Relaxed structures: Fe3Co2Pd

The amount of Pt in Fe3Co2Pd was varied, by putting it in place of one Fe atom (site 3 of 3) in cells of 24 and 12 atoms. In each cell the atoms and the lattice relaxed.

Fe3Co2Pd (P4/mmm), spin-polarized, relaxed in PBEsol (VASP):
{"group": "P4/mmm", "cell": {"a": 2.721, "c": 19.004}, "sites": [["Co", "1c", 0.5, 0.5, 0], ["Co", "1d", 0.5, 0.5, 0.5], ["Co", "2h", 0.5, 0.5, 0.3485], ["Fe", "2g", 0, 0, 0.0775], ["Fe", "2g", 0, 0, 0.2691], ["Fe", "2g", 0, 0, 0.4233], ["Pd", "2h", 0.5, 0.5, 0.1731]]}

Pt substituting for Fe (site 3 of 3) in Fe3Co2Pd (P4/mmm), 8.33% Pt, spin-polarized, relaxed in PBEsol (VASP):
24
Lattice="-2.7027 2.7027 0 -2.7027 -2.7027 0 2.7027 0 19.5336" pbc="T T T"
Fe -2.703 0 1.454
Fe 0 0 1.457
Pd -1.351 -1.351 3.286
Pd -1.351 1.351 3.286
Fe -2.703 0 5.124
Fe 0 0 5.122
Co -1.351 -1.351 6.571
Co -1.351 1.351 6.571
Fe -2.703 0 8.275
Pt 0 0 8.27
Co -1.351 -1.351 9.977
Co -1.351 1.351 9.977
Fe -2.703 0 11.397
Fe 0 0 11.395
Co -1.351 -1.351 12.84
Co -1.351 1.351 12.84
Fe -2.703 0 14.349
Fe 0 0 14.346
Pd -1.351 -1.351 16.183
Pd -1.351 1.351 16.183
Fe -2.703 0 18.016
Fe 0 0 18.013
Co -1.351 -1.351 19.502
Co -1.351 1.351 19.502

Pt substituting for Fe (site 3 of 3) in Fe3Co2Pd (P4/mmm), 16.7% Pt, spin-polarized, relaxed in PBEsol (VASP):
12
Lattice="2.7149 0 0 0 2.7149 0 0 0 19.6028" pbc="T T T"
Fe 0 0 1.428
Pd 1.357 1.357 3.248
Fe 0 0 5.075
Co 1.357 1.357 6.512
Pt 0 0 8.301
Co 1.357 1.357 10.096
Fe 0 0 11.503
Co 1.357 1.357 12.943
Fe 0 0 14.429
Pd 1.357 1.357 16.254
Fe 0 0 18.077
Co 1.357 1.357 19.553
